NiSiH6 (P4/mmm)

This crystal was built from MgSiF6 (P4/mmm; itself made from AlF3 by substitution) by replacing Mg by Ni, then replacing F by H.

Method
The geometry is from rev-vdW-DF2 (VASP, 520 eV cutoff) under symmetry constraints.

Computing times, on virtual CPUs of a shared server
Method | k-points | One run
rev-vdW-DF2 (VASP) | 11×11×5 | 64 s on 4 CPUs
One run is the wall time to compute the 8-atom cell from scratch, at fixed geometry with those k-points, plus any analysis of its bands, orbitals and charges, which differs between methods.

The cell's proportions changed by 23% as it relaxed. A machine-learned potential finds that this structure, once disturbed, distorts and gains at least 6 meV per atom. The density of states is a broadened average over interpolated bands, and can be 20% or more from the value at the Fermi level itself. The properties listed below are for a state with no moment on Ni.

Structure
The crystal is tetragonal, P4/mmm (No. 123), with a = 3.253 Å, c = 6.393 Å. Its sites are H 2f (0, 1/2, 0), 2g (0, 0, 0.252), 2e (0, 1/2, 1/2); Ni 1a (0, 0, 0); Si 1b (0, 0, 1/2).

Properties
Property | rev-vdW-DF2
Volume per atom (Å³) | 8.46
Density of states at E_F (states/eV per atom) | 0.18

It has no band gap in rev-vdW-DF2, and the states at the Fermi level are mainly Ni d.